Zn6Se5O (P31m)

Zn6Se5O was modelled from ZnO (P63mc) by replacing 83.3% of the O by Se in an ordered pattern.

How was it computed?
The geometry is from r2SCAN (our DFT code, 500 eV cutoff) under symmetry constraints. Single-point runs followed with the hybrid HSE06 (VASP).

Computing times, on virtual CPUs of a shared AMD EPYC server
Method | k-points | One run
r2SCAN (our DFT code) | 5×5×5 | 2.3 min on 1 CPU
mBJ (VASP) | 5×5×5 | not given
DD-RSH-CAM (our DFT code) | 3×3×3 | 72 s on 2 CPUs
HSE06 (VASP) | 3×3×3 | not given
One run is the wall time to compute the 12-atom cell from scratch, at fixed geometry with those k-points, plus any analysis of its bands, orbitals and charges, which differs between methods. One run of DD-RSH-CAM (our DFT code) leaves out the run for its permittivity. Semilocal runs correct the energies, forces and stresses of HSE06 (VASP) for a coarse k-mesh, and a single run's time leaves them out.

For the thermal conductivity, force constants were fitted to randomly displaced supercells, with k-meshes of their own, for the phonons' Boltzmann equation with three-phonon, four-phonon and isotope scattering. The crystal is perfect, ordered and at its 0 K volume, and conduction and scattering by electrons are left out. With r2SCAN or PBEsol, half of about 90 measured crystals came within a fifth and nine in ten within a factor of 2, not counting the softest and most anharmonic, for which no value is given. A random alloy can conduct several times less than an ordered one, and tens of times less if its masses differ widely. A learned potential lacks long-range dipole forces, and is typically 10 to 25% from DFT. The HSE06 k-mesh is coarse, which can put its gap about 0.05 eV off.

What does the calculation predict?
Band gap (eV): r2SCAN gives 1.12, HSE06 gives 1.72
Formation energy (eV/atom): r2SCAN gives −0.920
Volume per atom (Å³): r2SCAN gives 20.49
Mean lattice thermal conductivity at 300 K (W/(m K)): r2SCAN gives 9.0

In r2SCAN the gap is direct in this ordered cell; the valence edge is mainly Se p; the conduction edge is mainly Zn s and Se s. PBEsol in our DFT code disagrees on the band gap, giving 0.56 eV. The hybrid DD-RSH-CAM in our DFT code disagrees on the band gap, giving 2.20 eV.

What is known of its stability?
At 0 K, r2SCAN finds no imaginary vibration at the zone centre. Its r2SCAN energy of mixing from ZnO and ZnSe in the P63mc structure is +55 meV/atom.

Where are the atoms?
The crystal is trigonal (P31m). Its primitive cell in fractional coordinates:
a, b, c = 6.327, 6.699, 6.699 Å; α, β, γ = 120°, 90°, 90°
Se 0.6249 0 0.6501
Se 0.6249 0.3167 0.3333
Se 0.6249 0.6833 0.0166
Se 0.1217 0.3333 0
Se 0.1217 0.6667 0.6667
O 0.1191 0 0.3333
Zn 0.0132 0 0.6191
Zn 0.0132 0.2857 0.3333
Zn 0.0132 0.7143 0.0476
Zn 0.5071 0.3333 0
Zn 0.5071 0.6667 0.6667
Zn 0.4348 0 0.3333